Relaxed structures: BeCdSeTe

In BeCdSeTe, every Be atom was replaced by Zn or Hg. Each began in the structure of BeCdSeTe, and the atoms and the lattice relaxed within its symmetry.

BeCdSeTe (Pmm2), relaxed in PBEsol (VASP):
{"group": "Pmm2", "cell": {"a": 4.022, "b": 4.11, "c": 6.005}, "sites": [["Be", "1d", 0.5, 0.5, 0.4833], ["Cd", "1a", 0, 0, 0.02], ["Se", "1b", 0, 0.5, 0.2927], ["Te", "1c", 0.5, 0, 0.704]]}

ZnCdSeTe (Pmm2), relaxed in PBEsol (VASP):
{"group": "Pmm2", "cell": {"a": 4.258, "b": 4.31, "c": 6.104}, "sites": [["Cd", "1a", 0, 0, 0.019], ["Se", "1b", 0, 0.5, 0.2703], ["Te", "1c", 0.5, 0, 0.7268], ["Zn", "1d", 0.5, 0.5, 0.4838]]}

HgCdSeTe (Pmm2), relaxed in PBEsol (VASP):
{"group": "Pmm2", "cell": {"a": 4.473, "b": 4.475, "c": 6.287}, "sites": [["Cd", "1a", 0, 0, 0.0175], ["Hg", "1d", 0.5, 0.5, 0.4848], ["Se", "1b", 0, 0.5, 0.2468], ["Te", "1c", 0.5, 0, 0.7509]]}
